Crystal record: Co4Ni3Al7 (P3m1)

This crystal was derived from Co4Cu3Al7 (P3m1; itself made from Al by substitution) by replacing Cu by Ni.

The geometry is from PBE (420 eV cutoff) under symmetry constraints. Values from the machine-learned potential SevenNet-l3i5 follow a separate relaxation.

Computing times, on virtual CPUs of a shared Intel Xeon (Granite Rapids) server
Method | k-points | One run
PBE | 14×14×1 | 1.8 min on 4 CPUs
SevenNet-l3i5 | n/a | 1.2 s on 1 CPU
One run is the wall time to compute the 14-atom cell from scratch, at fixed geometry with those k-points, plus any analysis of its bands, orbitals and charges, which differs between methods.

Bulk Co4Ni3Al7 was computed with parallel spins. At its relaxed geometry under PBE, the lower of two antiparallel starts ends within 15 meV per magnetic atom, so the true order is left open.

data_Co4Ni3Al7
_symmetry_space_group_name_H-M 'P3m1'
_symmetry_Int_Tables_number 156
_cell_length_a 2.726
_cell_length_b 2.726
_cell_length_c 27.948
_cell_angle_alpha 90
_cell_angle_beta 90
_cell_angle_gamma 120
loop_
_atom_site_label
_atom_site_fract_x
_atom_site_fract_y
_atom_site_fract_z
Al1 0.3333 0.6667 0.118
Al2 0 0 0.0334
Al3 0.3333 0.6667 0.3918
Al4 0.3333 0.6667 0.6813
Al5 0 0 0.5963
Al6 0.3333 0.6667 0.8148
Al7 0 0 0.8998
Co1 0 0 0.3218
Co2 0.3333 0.6667 0.5292
Co3 0 0 0.7481
Co4 0.3333 0.6667 0.9666
Ni1 0.3333 0.6667 0.2545
Ni2 0 0 0.1844
Ni3 0 0 0.46

Formation energy (eV/atom): PBE gives −0.131, SevenNet-l3i5 gives −0.140
Spin moment per atom (μB): PBE gives 0.33
Volume per atom (Å³): PBE gives 12.85, SevenNet-l3i5 gives 12.95
Bulk modulus (GPa): SevenNet-l3i5 gives 141

It has no band gap in PBE, and the states at the Fermi level are mainly Co d and Ni d.

At 0 K, SevenNet-l3i5 finds no imaginary vibration at the zone centre.